Relaxed structures: CuBiTe2

In CuBiTe2, every Te atom was replaced by S or Se. Each began in the structure of CuBiTe2, and the atoms and the lattice relaxed within its symmetry.

CuBiS2 (R3m), unstable to distortion according to a learned potential, relaxed in PBEsol (GPAW):
{"group": "R3m", "cell": {"a": 3.828, "c": 21.326}, "sites": [["Bi", "3a", 0, 0, 0.2374], ["Cu", "3a", 0, 0, 0.7565], ["S", "3a", 0, 0, 0.1074], ["S", "3a", 0, 0, 0.6487]]}

CuBiSe2 (R3m), unstable to distortion according to a learned potential, relaxed in PBEsol (GPAW):
{"group": "R3m", "cell": {"a": 4.076, "c": 21.65}, "sites": [["Bi", "3a", 0, 0, 0.7631], ["Cu", "3a", 0, 0, 0.2385], ["Se", "3a", 0, 0, 0.3532], ["Se", "3a", 0, 0, 0.8952]]}
